SrHfF6 (R-3)

SrHfF6 was modelled from SrSnF6 (R-3; itself a constructed crystal) by replacing Sn by Hf.

How was it computed?
PBEsol: plane-wave DFT (VASP), gave the structure
HSE06: hybrid DFT (VASP), at the PBEsol geometry
PET-MAD-S 1.6: machine-learned potential, relaxed for itself

Computing times, on virtual CPUs of a shared AMD EPYC server
Method | k-points | One run
PBEsol (VASP) | 5×5×5 | not given
r2SCAN (GPAW) | 5×5×5 | 4.3 min on 6 CPUs
r2SCANh (VASP) | 3×3×3 | not given
HSE06 (VASP) | 3×3×3 | not given
HSE06+BSE (VASP) | 4×4×4 | not given
PET-MAD-S 1.6 | n/a | under 1 s on 1 CPU
One run is the wall time to compute the 8-atom cell from scratch, at fixed geometry with those k-points, plus any analysis of its bands, orbitals and charges, which differs between methods. The time of a method with +BSE in its name includes its semilocal bands and screening, but not the run whose gap it borrows.

Where are the atoms?
The crystal is trigonal (R-3). Its primitive cell in JSON:
{"lattice_angstrom": [[3.1055, 1.793, 5.0761], [-3.1055, 1.793, 5.0761], [0.0, -3.5859, 5.0761]], "species": ["F", "F", "F", "F", "F", "F", "Sr", "Hf"], "fractional": [[0.2617, 0.2853, 0.7265], [0.7383, 0.7147, 0.2735], [0.2853, 0.7265, 0.2617], [0.7147, 0.2735, 0.7383], [0.7265, 0.2617, 0.2853], [0.2735, 0.7383, 0.7147], [0.0, 0.0, 0.0], [0.5, 0.5, 0.5]]}

Sr has 6 F at 2.40 Å; Hf has 6 F at 1.99 Å.

What does the calculation predict?
Band gap (eV): PBEsol gives 7.35, HSE06 gives 9.34
Formation energy (eV/atom): PBEsol gives −3.913, PET-MAD-S 1.6 gives −4.152
Volume per atom (Å³): PBEsol gives 21.20, PET-MAD-S 1.6 gives 21.34
Harmonic-mean electron mass (m_e): PBEsol gives 0.649

In PBEsol the gap is direct; the valence edge is mainly F p; the conduction edge is mainly F s, Hf s and Sr s. Excitons were added by the Bethe-Salpeter equation (HSE06+BSE, in VASP), on PBEsol bands moved rigidly to the gap of HSE06. In tests, such excitons' binding energies lay up to 35% above those of published calculations. The ions are held still. In a polar crystal their screening weakens the real binding, at times severalfold if it is well under 1 eV. The equation's k-mesh and limited bands can put its refractive index 5% off, or 10% near the absorption edge. HSE06's gap is often 1 to 3 eV too narrow in a wide-gap crystal, and about 1 eV in a thin film, which puts the excitons too low by as much, and an index up to 15% too high. In HSE06+BSE, the lowest direct exciton's binding energy is 3.32 eV, the lowest bright exciton's energy is 6.70 eV and the mean refractive index at 589 nm is 1.44. The binding energy counts from the smallest direct gap, and that exciton is dark or weak.

What has been measured?
A sample of this composition has been made, with a cell that fits Cmme (Keerthisinghe et al., 2023).

What is known of its stability?
At 0 K, PET-MAD-S 1.6 finds a vibration that is very soft or unstable.